Crystal record: AgCu4NiBi2 (Pm)

AgCu4NiBi2 was modelled from AgCu4NiSn2 (Pm; itself made from Cu3Sn by substitution) by replacing Sn by Bi.

The geometry is from r2SCAN (VASP, 500 eV cutoff) under symmetry constraints. Values from PBEsol (VASP) and the machine-learned potential PET-OMat-S follow a separate relaxation.

Computing times, on virtual CPUs of a shared Intel Xeon server
Method | k-points | One run
r2SCAN (VASP) | 8×9×8 | 4.3 min on 16 CPUs
PBEsol (VASP) | 8×9×8 | 2.2 min on 8 CPUs
SCAN (VASP) | 8×9×8 | 7.4 min on 12 CPUs
PET-OMat-S | n/a | under 1 s on 1 CPU
One run is the wall time to compute the 8-atom cell from scratch, at fixed geometry with those k-points, plus any analysis of its bands, orbitals and charges, which differs between methods.

The cell's proportions changed by 53% as it relaxed. The properties listed below are for a state with no moment on Ni. The density of states is a broadened average over interpolated bands, and can be 20% or more from the value at the Fermi level itself.

Monoclinic, Pm (No. 6), with a = 5.308 Å, b = 3.990 Å, c = 6.350 Å, β = 100.3°
Ni 1b (0.189, 1/2, 0.270)
Cu 1a (0.783, 0, 0.744), 1b (0.088, 1/2, 0.877), 1b (0.659, 1/2, 0.954), 1a (0.921, 0, 0.126)
Ag 1a (0.392, 0, 0.053)
Bi 1b (0.718, 1/2, 0.413), 1a (0.250, 0, 0.563)

Property | r2SCAN | PBEsol | PET-OMat-S
Formation energy (eV/atom) | 0.185 | 0.127 | 0.132
Volume per atom (Å³) | 16.54 | 16.09 | 16.84
Bulk modulus (GPa) | n/a | n/a | 91
Density of states at E_F (states/eV per atom) | 0.37 | 0.40 | n/a

It has no band gap in r2SCAN.

At 0 K, PET-OMat-S finds no imaginary vibration in a supercell of 32 atoms. In r2SCAN it is unstable against its elements.